Relaxed structures: BiAlO3

In BiAlO3, a fraction x of the Bi atoms was replaced by Sc. Every composition used one cell of 10 atoms with 2 of these sites, and the atoms and the lattice relaxed.

BiAlO3 (R3c), relaxed in SG4 (VASP):
{"group": "R3c", "cell": {"a": 5.354, "c": 13.222}, "sites": [["Al", "6a", 0, 0, 0.2211], ["Bi", "6a", 0, 0, 0.4924], ["O", "18b", 0.1269, 0.3435, 0.2943]]}

BiAlO3 (R3c), relaxed in vdW-DF2 (SIESTA):
{"group": "R3c", "cell": {"a": 5.546, "c": 13.701}, "sites": [["Al", "6a", 0, 0, 0.2782], ["Bi", "6a", 0, 0, 0.0087], ["O", "18b", 0.0087, 0.455, 0.0389]]}

ScBiAl2O6 (R3), relaxed in r2SCAN (VASP):
{"group": "R3", "cell": {"a": 5.229, "c": 13.187}, "sites": [["Al", "3a", 0, 0, 0.2808], ["Al", "3a", 0, 0, 0.7785], ["Bi", "3a", 0, 0, 0.5124], ["O", "9b", 0.0077, 0.4023, 0.0386], ["O", "9b", 0.0134, 0.5668, 0.5413], ["Sc", "3a", 0, 0, 0.9959]]}

ScBiAl2O6 (R3), relaxed in SG4 (VASP):
{"group": "R3", "cell": {"a": 5.219, "c": 13.143}, "sites": [["Al", "3a", 0, 0, 0.2217], ["Al", "3a", 0, 0, 0.7187], ["Bi", "3a", 0, 0, 0.4858], ["O", "9b", 0.0667, 0.3405, 0.2954], ["O", "9b", 0.1131, 0.7657, 0.7921], ["Sc", "3a", 0, 0, 0.0039]]}

ScBiAl2O6 (R3), relaxed in LDA (ABINIT):
{"group": "R3", "cell": {"a": 5.167, "c": 12.994}, "sites": [["Al", "3a", 0, 0, 0.2814], ["Al", "3a", 0, 0, 0.7782], ["Bi", "3a", 0, 0, 0.5152], ["O", "9b", 0.0067, 0.3999, 0.0376], ["O", "9b", 0.0143, 0.5665, 0.5411], ["Sc", "3a", 0, 0, 0.9963]]}

ScBiAl2O6 (R3), relaxed in vdW-DF2 (SIESTA):
{"group": "R3", "cell": {"a": 5.38, "c": 13.671}, "sites": [["Al", "3a", 0, 0, 0.2796], ["Al", "3a", 0, 0, 0.7771], ["Bi", "3a", 0, 0, 0.512], ["O", "9b", 0.0054, 0.394, 0.0386], ["O", "9b", 0.015, 0.569, 0.5428], ["Sc", "3a", 0, 0, 0.9944]]}

ScAlO3 (R3c), relaxed in SG4 (VASP):
{"group": "R3c", "cell": {"a": 5.068, "c": 13.113}, "sites": [["Al", "6a", 0, 0, 0.2201], ["O", "18b", 0.0627, 0.3477, 0.2912], ["Sc", "6a", 0, 0, 0.0026]]}
